Relaxed structures: LaTl

Films of LaTl with (110) faces were cut to different thicknesses. Each has the bulk's composition, and bare surfaces. The in-plane lattice was held at the bulk's, and all atoms relaxed.

The (110) surface of LaTl (Pm-3m), 5.5 Å film, relaxed in r2SCAN:
4
Lattice="3.9781 0 0 0 5.6259 0 0 0 15.7717" pbc="T T F"
La 0 2.813 6.309
Tl 1.989 0 6.644
Tl 1.989 2.813 9.128
La 0 0 9.463

The (110) surface of LaTl (Pm-3m), 5.5 Å film, relaxed in PBEsol:
4
Lattice="3.9199 0 0 0 5.5435 0 0 0 15.7717" pbc="T T F"
La 0 2.772 6.317
Tl 1.96 0 6.685
Tl 1.96 2.772 9.087
La 0 0 9.455

The (110) surface of LaTl (Pm-3m), 8.3 Å film, relaxed in r2SCAN:
6
Lattice="3.9781 0 0 0 5.6259 0 0 0 18.5435" pbc="T T F"
Tl 1.989 0 6.372
La 0 2.813 6.435
La 0 0 9.272
Tl 1.989 2.813 9.272
La 0 2.813 12.109
Tl 1.989 0 12.172

The (110) surface of LaTl (Pm-3m), 8.3 Å film, relaxed in PBEsol:
6
Lattice="3.9199 0 0 0 5.5435 0 0 0 18.5435" pbc="T T F"
Tl 1.96 0 6.447
La 0 2.772 6.518
La 0 0 9.272
Tl 1.96 2.772 9.272
La 0 2.772 12.026
Tl 1.96 0 12.096

The (110) surface of LaTl (Pm-3m), 11.1 Å film, relaxed in r2SCAN:
8
Lattice="3.9781 0 0 0 5.6259 0 0 0 21.3152" pbc="T T F"
La 0 2.813 6.315
Tl 1.989 0 6.577
Tl 1.989 2.813 9.052
La 0 0 9.435
La 0 2.813 11.88
Tl 1.989 0 12.263
Tl 1.989 2.813 14.739
La 0 0 15

The (110) surface of LaTl (Pm-3m), 11.1 Å film, relaxed in PBEsol:
8
Lattice="3.9199 0 0 0 5.5435 0 0 0 21.3152" pbc="T T F"
La 0 2.772 6.359
Tl 1.96 0 6.666
Tl 1.96 2.772 9.04
La 0 0 9.488
La 0 2.772 11.827
Tl 1.96 0 12.276
Tl 1.96 2.772 14.65
La 0 0 14.956

The (110) surface of LaTl (Pm-3m), 13.9 Å film, relaxed in r2SCAN:
10
Lattice="3.9781 0 0 0 5.6259 0 0 0 24.0869" pbc="T T F"
La 0 2.813 6.336
Tl 1.989 0 6.45
Tl 1.989 2.813 9.168
La 0 0 9.302
Tl 1.989 0 12.043
La 0 2.813 12.043
La 0 0 14.785
Tl 1.989 2.813 14.919
Tl 1.989 0 17.637
La 0 2.813 17.751

The (110) surface of LaTl (Pm-3m), 13.9 Å film, relaxed in PBEsol:
10
Lattice="3.9199 0 0 0 5.5435 0 0 0 24.0869" pbc="T T F"
La 0 2.772 6.42
Tl 1.96 0 6.553
Tl 1.96 2.772 9.206
La 0 0 9.35
Tl 1.96 0 12.043
La 0 2.772 12.043
La 0 0 14.737
Tl 1.96 2.772 14.881
Tl 1.96 0 17.534
La 0 2.772 17.667
